Relaxed structures: SrLaVO4

In SrLaVO4, a fraction x of the Sr atoms was replaced by Ba. Every composition used one cell of 14 atoms with 2 of these sites, and the atoms and the lattice relaxed.

BaSrLa2V2O8 (Amm2), spin-polarized, unstable to distortion according to a learned potential, relaxed in PBEsol:
{"group": "Amm2", "cell": {"a": 5.467, "b": 5.455, "c": 12.619}, "sites": [["Ba", "2b", 0.5, 0, 0.1016], ["La", "2a", 0, 0, 0.612], ["La", "2b", 0.5, 0, 0.3871], ["O", "2a", 0, 0, 0.0901], ["O", "2a", 0, 0, 0.4233], ["O", "2b", 0.5, 0, 0.5759], ["O", "2b", 0.5, 0, 0.9053], ["O", "8f", 0.247, 0.2474, 0.7522], ["Sr", "2a", 0, 0, 0.8948], ["V", "2a", 0, 0, 0.2503], ["V", "2b", 0.5, 0, 0.7506]]}

BaLaVO4 (Cmcm), spin-polarized, unstable to distortion according to a learned potential, relaxed in PBEsol:
{"group": "Cmcm", "cell": {"a": 5.49, "b": 12.79, "c": 5.506}, "sites": [["Ba", "4c", 0, 0.1011, 0.75], ["La", "4c", 0, 0.3861, 0.75], ["O", "4c", 0, 0.097, 0.25], ["O", "4c", 0, 0.4259, 0.25], ["O", "8d", 0.25, 0.25, 0], ["V", "4c", 0, 0.2501, 0.25]]}
